Relaxed structures: Ga2SeS

Biaxial strain was applied to a sheet of Ga2SeS in its plane. Positive strain is tensile. Only the atoms relaxed in the strained cells.

A sheet of Ga2SeS, -2% biaxial strain in its plane, relaxed in PBEsol (GPAW):
4
Lattice="3.5954 0 0 -1.7977 3.1137 0 0 0 17.7339" pbc="T T F"
Se 1.798 1.038 6.467
Ga 0 0 7.726
Ga 0 0 10.168
S 1.798 1.038 11.267

A sheet of Ga2SeS, -1% biaxial strain in its plane, relaxed in PBEsol (GPAW):
4
Lattice="3.632 0 0 -1.816 3.1454 0 0 0 17.7339" pbc="T T F"
Se 1.816 1.048 6.484
Ga 0 0 7.726
Ga 0 0 10.169
S 1.816 1.048 11.249

A sheet of Ga2SeS, +1% biaxial strain in its plane, relaxed in PBEsol (GPAW):
4
Lattice="3.7054 0 0 -1.8527 3.209 0 0 0 17.7339" pbc="T T F"
Se 1.853 1.07 6.52
Ga 0 0 7.725
Ga 0 0 10.17
S 1.853 1.07 11.213

A sheet of Ga2SeS, +2% biaxial strain in its plane, relaxed in PBEsol (GPAW):
4
Lattice="3.7421 0 0 -1.8711 3.2408 0 0 0 17.7339" pbc="T T F"
Se 1.871 1.08 6.537
Ga 0 0 7.725
Ga 0 0 10.171
S 1.871 1.08 11.195
